Crystal record: Sr2In3Bi2 (C2/m)

The starting structure is a calculated one from the Alexandria database (agm005556994).

Structure relaxed by PBEsol in our DFT code. Also run on that structure: the hybrid HSE06 (our DFT code) and the hybrid HSE12+SOC (our DFT code).

Computing times, on virtual CPUs of a shared Intel Xeon server
Method | k-points | One run
PBEsol (our DFT code) | 8×8×6 | 2.7 min on 1 CPU
r2SCAN (GPAW) | 8×8×6 | not given
TM (VASP) | 8×8×6 | not given
HSE06 (our DFT code) | 8×8×6 | 73 s on 12 CPUs
HSE12+SOC (our DFT code) | 8×8×6 | 13 min on 16 CPUs
One run is the wall time to compute the 7-atom cell from scratch, at fixed geometry with those k-points, plus any analysis of its bands, orbitals and charges, which differs between methods.

HSE06 tends to make a metal's bands too wide and its moments too large, so a GGA is often nearer to measurement. HSE12+SOC tends to make a metal's bands too wide and its moments too large, so a GGA is often nearer to measurement. HSE12 is a refit of the screened hybrid HSE06, with more exact exchange. The density of states is a broadened average over interpolated bands, and can be 20% or more from the value at the Fermi level itself.

The crystal is monoclinic (C2/m). Its primitive cell in POSCAR format:
Sr2In3Bi2
1.0
5.7984 -2.6125 -0.094
5.7984 2.6125 -0.094
-1.7841 0 7.2161
Sr In Bi
2 3 2
Direct
0.3649 0.3649 0.2361
0.6351 0.6351 0.7639
0 0 0
0.0996 0.0996 0.4141
0.9004 0.9004 0.5859
0.336 0.336 0.7573
0.664 0.664 0.2427

At 0 K, PBEsol finds no imaginary vibration at the zone centre.

Formation energy (eV/atom): PBEsol gives −0.443
Volume per atom (Å³): PBEsol gives 31.11
Bulk modulus (GPa): PBEsol gives 36
Density of states at E_F (states/eV per atom): PBEsol gives 0.49, HSE06 gives 0.39, HSE12+SOC gives 0.38
Shear modulus (GPa): PBEsol gives 6
Debye temperature from elasticity (K): PBEsol gives 101
Highest phonon at Γ (cm⁻¹): PBEsol gives 139

It has no band gap in PBEsol. It has none in HSE06 or HSE12+SOC either. The machine-learned potential PET-MAD-S 1.6 has no result, as it relaxes the parent to another structure.